Crystal record: Sn4Si3GeO16 (Immm)

Sn4Si3GeO16 was modelled from SnGeO4 (P2/m; itself made from SnO2 by substitution) by replacing 75% of the Ge by Si in an ordered pattern.

We optimised the atoms and lattice with plane-wave PBEsol, keeping the symmetry. For comparison we relaxed it with the machine-learned potential MACE-MPA-0 and r2SCAN+rVV10.

Computing times, on virtual CPUs of a shared Intel Xeon (Granite Rapids) server
Method | k-points | One run
PBEsol | 4×4×4 | 1.9 min on 1 CPU
r2SCAN+rVV10 | 4×4×4 | 90 s on 1 CPU
MACE-MPA-0 | n/a | under 1 s on 1 CPU
One run is the wall time to compute the 24-atom cell from scratch, at fixed geometry with those k-points, plus any analysis of its bands, orbitals and charges, which differs between methods.

data_Sn4Si3GeO16
_symmetry_space_group_name_H-M 'Immm'
_symmetry_Int_Tables_number 71
_cell_length_a 6.318
_cell_length_b 6.462
_cell_length_c 11.913
_cell_angle_alpha 90
_cell_angle_beta 90
_cell_angle_gamma 90
loop_
_atom_site_label
_atom_site_fract_x
_atom_site_fract_y
_atom_site_fract_z
O1 0 0.3237 0.3761
O2 0 0.3195 0.1321
O3 0.2192 0 0.2493
O4 0.2174 0 0
O5 0.2095 0 0.5
Si1 0.5 0 0.2469
Si2 0.5 0 0
Ge1 0 0.5 0
Sn1 0 0 0.3731
Sn2 0 0 0.1254

At 0 K, PBEsol finds no imaginary vibration at the zone centre.

Property | Method and value
Band gap (eV) | PBEsol gives 1.75, r2SCAN+rVV10 gives 2.70
Formation energy (eV/atom) | PBEsol gives −2.019, MACE-MPA-0 gives −2.070, r2SCAN+rVV10 gives −2.206
Volume per atom (Å³) | PBEsol gives 10.13, MACE-MPA-0 gives 10.43, r2SCAN+rVV10 gives 9.99
Bulk modulus (GPa) | PBEsol gives 233, MACE-MPA-0 gives 216
Harmonic-mean electron mass (m_e) | PBEsol gives 0.252, r2SCAN+rVV10 gives 0.283

In PBEsol the gap is direct in this ordered cell; the valence edge is mainly O p; the conduction edge is mainly O s and Sn s.